Relaxed structures: MoCrSb4

Biaxial strain was applied to MoCrSb4 in the (001) plane. Positive strain is tensile. Indices refer to the conventional cell of the ordered crystal (Cm). The atoms and the rest of the lattice relaxed, so that the only stress is the imposed one.

MoCrSb4 (Cm), spin-polarized, relaxed in r2SCAN:
{"group": "Cm", "cell": {"a": 10.123, "b": 3.712, "c": 8.174, "beta": 121.33}, "sites": [["Cr", "2a", 0.194, 0.5, 0.606], ["Mo", "2a", 0.4973, 0.5, 0.9927], ["Sb", "2a", 0.0033, 0, 0.3434], ["Sb", "2a", 0.197, 0.5, 0.261], ["Sb", "2a", 0.2518, 0, 0.9088], ["Sb", "2a", 0.4414, 0, 0.6974]]}

MoCrSb4 (Cm), spin-polarized, relaxed in PBEsol:
{"group": "Cm", "cell": {"a": 9.937, "b": 3.613, "c": 7.986, "beta": 120.77}, "sites": [["Cr", "2a", 0.1973, 0.5, 0.6074], ["Mo", "2a", 0.4961, 0.5, 0.9918], ["Sb", "2a", 0.007, 0, 0.3533], ["Sb", "2a", 0.1974, 0.5, 0.2637], ["Sb", "2a", 0.2492, 0, 0.9066], ["Sb", "2a", 0.4378, 0, 0.6867]]}

MoCrSb4 (Cm), -1.2% biaxial strain in the (001) plane, spin-polarized, relaxed in r2SCAN:
{"group": "Cm", "cell": {"a": 10.002, "b": 3.667, "c": 8.177, "beta": 120.62}, "sites": [["Cr", "2a", 0.1943, 0.5, 0.6058], ["Mo", "2a", 0.4974, 0.5, 0.9929], ["Sb", "2a", 0.0037, 0, 0.3448], ["Sb", "2a", 0.1964, 0.5, 0.2601], ["Sb", "2a", 0.2513, 0, 0.9091], ["Sb", "2a", 0.4417, 0, 0.6967]]}

MoCrSb4 (Cm), -1.2% biaxial strain in the (001) plane, spin-polarized, relaxed in PBEsol:
{"group": "Cm", "cell": {"a": 9.818, "b": 3.57, "c": 7.991, "beta": 120.09}, "sites": [["Cr", "2a", 0.3027, 0, 0.393], ["Mo", "2a", 0.0038, 0, 0.0075], ["Sb", "2a", 0.0617, 0.5, 0.3139], ["Sb", "2a", 0.2515, 0.5, 0.0936], ["Sb", "2a", 0.3028, 0, 0.7371], ["Sb", "2a", 0.4926, 0.5, 0.6454]]}

MoCrSb4 (Cm), +1.2% biaxial strain in the (001) plane, spin-polarized, relaxed in r2SCAN:
{"group": "Cm", "cell": {"a": 10.245, "b": 3.756, "c": 8.173, "beta": 122.03}, "sites": [["Cr", "2a", 0.1937, 0.5, 0.6063], ["Mo", "2a", 0.4971, 0.5, 0.9924], ["Sb", "2a", 0.0029, 0, 0.3422], ["Sb", "2a", 0.1975, 0.5, 0.2617], ["Sb", "2a", 0.2524, 0, 0.9086], ["Sb", "2a", 0.4411, 0, 0.6982]]}

MoCrSb4 (Cm), +1.2% biaxial strain in the (001) plane, spin-polarized, relaxed in PBEsol:
{"group": "Cm", "cell": {"a": 10.056, "b": 3.657, "c": 7.985, "beta": 121.47}, "sites": [["Cr", "2a", 0.1975, 0.5, 0.608], ["Mo", "2a", 0.4959, 0.5, 0.9913], ["Sb", "2a", 0.0067, 0, 0.352], ["Sb", "2a", 0.1977, 0.5, 0.2643], ["Sb", "2a", 0.2499, 0, 0.9066], ["Sb", "2a", 0.4372, 0, 0.6872]]}

MoCrSb4 (Cm), +2.4% biaxial strain in the (001) plane, spin-polarized, relaxed in r2SCAN:
{"group": "Cm", "cell": {"a": 10.367, "b": 3.801, "c": 8.173, "beta": 122.71}, "sites": [["Cr", "2a", 0.1933, 0.5, 0.6065], ["Mo", "2a", 0.4969, 0.5, 0.9922], ["Sb", "2a", 0.0026, 0, 0.3412], ["Sb", "2a", 0.1979, 0.5, 0.2621], ["Sb", "2a", 0.2531, 0, 0.9083], ["Sb", "2a", 0.4409, 0, 0.6991]]}

MoCrSb4 (Cm), +2.4% biaxial strain in the (001) plane, spin-polarized, relaxed in PBEsol:
{"group": "Cm", "cell": {"a": 10.175, "b": 3.7, "c": 7.986, "beta": 122.2}, "sites": [["Cr", "2a", 0.1979, 0.5, 0.6086], ["Mo", "2a", 0.4956, 0.5, 0.9908], ["Sb", "2a", 0.0066, 0, 0.3511], ["Sb", "2a", 0.198, 0.5, 0.2649], ["Sb", "2a", 0.2504, 0, 0.9065], ["Sb", "2a", 0.4363, 0, 0.6876]]}

MoCrSb4 (Cm), +2.4% biaxial strain in the (001) plane, other dimensions held, spin-polarized, relaxed in r2SCAN:
{"group": "Cm", "cell": {"a": 10.366, "b": 3.801, "c": 8.226, "beta": 121.92}, "sites": [["Cr", "2a", 0.1939, 0.5, 0.6061], ["Mo", "2a", 0.4965, 0.5, 0.9924], ["Sb", "2a", 0.0025, 0, 0.3408], ["Sb", "2a", 0.1962, 0.5, 0.2598], ["Sb", "2a", 0.2534, 0, 0.9084], ["Sb", "2a", 0.4424, 0, 0.7019]]}

MoCrSb4 (Cm), +2.4% biaxial strain in the (001) plane, other dimensions held, spin-polarized, relaxed in PBEsol:
{"group": "Cm", "cell": {"a": 10.175, "b": 3.7, "c": 8.037, "beta": 121.37}, "sites": [["Cr", "2a", 0.1983, 0.5, 0.608], ["Mo", "2a", 0.4953, 0.5, 0.9913], ["Sb", "2a", 0.0068, 0, 0.3515], ["Sb", "2a", 0.1968, 0.5, 0.263], ["Sb", "2a", 0.2502, 0, 0.9059], ["Sb", "2a", 0.4374, 0, 0.6897]]}
